Orthorhombic W2MoS6O3 from first principles

W2MoS6O3 was derived from W2MoO9 (Cmmm; itself made from WO3 by substitution) by replacing 66.7% of the O by S in an ordered pattern.

How was it computed?
Structure relaxed by PBEsol in the program VASP. Also run on that structure: LAK (VASP). Relaxed separately: the machine-learned potential PET-MAD-S 1.6.

Computing times, on virtual CPUs of a shared server
Method | k-points | One run
PBEsol (VASP) | 5×5×9 | 2.7 min on 6 CPUs
LAK (VASP) | 5×5×9 | 7 min on 6 CPUs
PET-MAD-S 1.6 | n/a | under 1 s on 1 CPU
One run is the wall time to compute the 12-atom cell from scratch, at fixed geometry with those k-points, plus any analysis of its bands, orbitals and charges, which differs between methods.

The cell's proportions changed by 24% as it relaxed. A machine-learned potential finds that this structure, once disturbed, distorts and gains at least 61 meV per atom. The density of states is a broadened average over interpolated bands, and can be 20% or more from the value at the Fermi level itself. The formation energy's elemental references include the S8 molecule.

Where are the atoms?
The crystal is orthorhombic (Cmmm). Its primitive cell in extended XYZ format, in Å:
12
Lattice="0 -7.8976 -4.5559 0 7.8976 -4.5559 3.7702 0 0" pbc="T T T"
S 0 1.706 -6.17
S 0 4.517 -4.556
S 0 -1.706 -2.942
S 0 -1.706 -6.17
S 0 1.706 -2.942
S 0 -4.517 -4.556
O 1.885 0 -4.556
O 1.885 3.949 -2.278
O 1.885 -3.949 -2.278
Mo 0 0 -4.556
W 0 -3.949 -2.278
W 0 3.949 -2.278

What does the calculation predict?
Property | Method and value
Formation energy (eV/atom) | PBEsol gives −0.747
Volume per atom (Å³) | PBEsol gives 22.61, PET-MAD-S 1.6 gives 22.35
Bulk modulus (GPa) | PET-MAD-S 1.6 gives 104
Density of states within 0.4 eV of E_F (states/eV per atom) | PBEsol gives 0.31, LAK gives 0.24

It has no band gap in PBEsol.

What is known of its stability?
At 0 K, PET-MAD-S 1.6 finds it unstable, with imaginary vibration at the zone centre (down to 245i cm⁻¹).